Crystal record: Pb2GeBeTe4 (Cmmm)

This crystal was derived from Pb2SnHgTe4 (Cmmm; itself made from PbTe by substitution) by replacing Sn by Ge, then replacing Hg by Be.

Structure relaxed by r2SCAN in the program VASP. Also run on that structure: the hybrid HSE06 (VASP). Relaxed separately: PBEsol (VASP).

Computing times, on virtual CPUs of a shared Intel Xeon server
Method | k-points | One run
r2SCAN (VASP) | 5×5×8 | not given
r2SCAN (GPAW) | 5×5×8 | 2.3 min on 8 CPUs
PBEsol (VASP) | 5×5×8 | not given
HSE06 (VASP) | 6×6×8 | not given
One run is the wall time to compute the 8-atom cell from scratch, at fixed geometry with those k-points, plus any analysis of its bands, orbitals and charges, which differs between methods. HSE06 (VASP) takes its exact exchange from every second k-point along each axis.

A machine-learned potential finds that this structure, once disturbed, distorts and gains at least 142 meV per atom. Spin-orbit coupling is left out of the properties listed below, though the crystal holds Pb and Te. The density of states is a broadened average over interpolated bands, and can be 20% or more from the value at the Fermi level itself.

The crystal is orthorhombic (Cmmm). Its primitive cell in JSON:
{"lattice_angstrom": [[4.5143, -6.1687, 0.0], [4.5143, 6.1687, 0.0], [0.0, 0.0, 4.4451]], "species": ["Ge", "Te", "Te", "Te", "Te", "Be", "Pb", "Pb"], "fractional": [[0.5, 0.5, 0.5], [0.7259, 0.7259, 0.0], [0.1971, 0.8029, 0.5], [0.8029, 0.1971, 0.5], [0.2741, 0.2741, 0.0], [0.0, 0.0, 0.5], [0.5, 0.0, 0.0], [0.0, 0.5, 0.0]]}

Band gap (eV): r2SCAN gives 0.04, HSE06 gives 0.35, PBEsol gives 0.00
Formation energy (eV/atom): r2SCAN gives −0.085, PBEsol gives −0.027
Volume per atom (Å³): r2SCAN gives 30.95, PBEsol gives 29.08
Density of states at E_F (states/eV per atom): PBEsol gives 0.14

At 0 K, the machine-learned potential PET-OMat-S finds it unstable, with imaginary vibration at the zone centre (down to 248i cm⁻¹).